Relaxed structures: CsF2

Shear strain was applied to CsF2 between [110] and [001]. The strain is the decrease of the right angle between them, in hundredths of a radian. Only the atoms relaxed in the strained cells.

CsF2 (I4/mmm), relaxed in HISS (our DFT code):
{"group": "I4/mmm", "cell": {"a": 4.23, "c": 7.096}, "sites": [["Cs", "2a", 0, 0, 0], ["F", "4e", 0, 0, 0.3572]]}

CsF2 (I4/mmm), relaxed in PBEsol (SIESTA):
{"group": "I4/mmm", "cell": {"a": 4.049, "c": 7.119}, "sites": [["Cs", "2a", 0, 0, 0], ["F", "4e", 0, 0, 0.3569]]}

CsF2 (I4/mmm), +1.8% shear strain between [110] and [001], relaxed in PBEsol (our DFT code):
{"group": "C2/m", "cell": {"a": 5.871, "b": 5.871, "c": 4.571, "beta": 128.91}, "sites": [["Cs", "2a", 0, 0, 0], ["F", "4i", 0.1439, 0.5, 0.2878]]}

CsF2 (I4/mmm), +1.8% shear strain between [110] and [001], relaxed in r2SCAN+SOC (our DFT code):
{"group": "C2/m", "cell": {"a": 5.897, "b": 5.897, "c": 4.641, "beta": 128.4}, "sites": [["Cs", "2a", 0, 0, 0], ["F", "4i", 0.1401, 0.5, 0.2815]]}

CsF2 (I4/mmm), +3.6% shear strain between [110] and [001], relaxed in PBEsol (our DFT code):
{"group": "C2/m", "cell": {"a": 5.872, "b": 5.871, "c": 4.531, "beta": 128.3}, "sites": [["Cs", "2a", 0, 0, 0], ["F", "4i", 0.1438, 0.5, 0.2878]]}

CsF2 (I4/mmm), +3.6% shear strain between [110] and [001], relaxed in r2SCAN+SOC (our DFT code):
{"group": "C2/m", "cell": {"a": 5.898, "b": 5.897, "c": 4.6, "beta": 127.78}, "sites": [["Cs", "2a", 0, 0, 0], ["F", "4i", 0.1394, 0.5, 0.2815]]}

CsF2 (I4/mmm), +5.4% shear strain between [110] and [001], relaxed in PBEsol (our DFT code):
{"group": "C2/m", "cell": {"a": 5.873, "b": 5.871, "c": 4.49, "beta": 127.68}, "sites": [["Cs", "2a", 0, 0, 0], ["F", "4i", 0.1437, 0.5, 0.2877]]}

CsF2 (I4/mmm), +5.4% shear strain between [110] and [001], relaxed in r2SCAN+SOC (our DFT code):
{"group": "C2/m", "cell": {"a": 5.899, "b": 5.897, "c": 4.559, "beta": 127.15}, "sites": [["Cs", "2a", 0, 0, 0], ["F", "4i", 0.1387, 0.5, 0.2815]]}
